Monoclinic Cd5ZnSe2S2Te2 from first principles

This crystal was derived from Cd5ZnSe4Te2 (Cm; itself made from CdSe by substitution) by replacing 50% of the Se by S in an ordered pattern.

How was it computed?
HSE06: hybrid DFT (our DFT code), gave the structure
r2SCAN: meta-GGA DFT (our DFT code), relaxed for itself

Computing times, on virtual CPUs of a shared Intel Xeon server
Method | k-points | One run
HSE06 (our DFT code) | 3×3×2 | 3.7 min on 2 CPUs
r2SCAN (our DFT code) | 6×6×3 | 4.6 min on 4 CPUs
GLLB-SC (GPAW) | 6×6×3 | not given
MS1 (VASP) | 6×6×3 | not given
CAM-B3LYP (our DFT code) | 4×4×2 | 6.3 min on 6 CPUs
One run is the wall time to compute the 12-atom cell from scratch, at fixed geometry with those k-points, plus any analysis of its bands, orbitals and charges, which differs between methods. Semilocal runs correct the energies, forces and stresses of HSE06 (our DFT code) and CAM-B3LYP (our DFT code) for a coarse k-mesh, and a single run's time leaves them out.

Spin-orbit coupling is left out of the properties listed below, though the crystal holds Te. The formation energy's elemental references include the S8 molecule. The HSE06 k-mesh is coarse, which can put its gap about 0.1 eV off.

Where are the atoms?
The crystal is monoclinic (Cm). Its primitive cell in fractional coordinates:
a, b, c = 4.336, 8.282, 10.305 Å; α, β, γ = 104.67°, 90°, 105.18°
Zn 0.7688 0.5376 0.57
Se 0.9897 0.9794 0.341
Se 0.3145 0.6289 0.018
S 0.657 0.314 0.6798
S 0.5975 0.195 0.0647
Cd 0.3914 0.7828 0.2824
Cd 0.0678 0.1356 0.6039
Cd 0.4459 0.8918 0.9041
Cd 0.7171 0.4343 0.9383
Cd 0.1094 0.2189 0.2026
Te 0.26 0.52 0.4177
Te 0.9292 0.8583 0.7294

What is known of its stability?
At 0 K, HSE06 finds no imaginary vibration at the zone centre.

What does the calculation predict?
Property | Method and value
Band gap (eV) | HSE06 gives 1.39, r2SCAN gives 0.96
Formation energy (eV/atom) | HSE06 gives −0.709, r2SCAN gives −0.707
Volume per atom (Å³) | HSE06 gives 28.72, r2SCAN gives 28.55

In HSE06 the gap is direct. CAM-B3LYP typically makes a semiconductor's gap 2.5 eV too wide. The hybrid CAM-B3LYP in our DFT code disagrees on the band gap, giving 3.77 eV. Local-orbital rev-vdW-DF2 in the program CP2K disagrees on the band gap, giving 0.30 eV.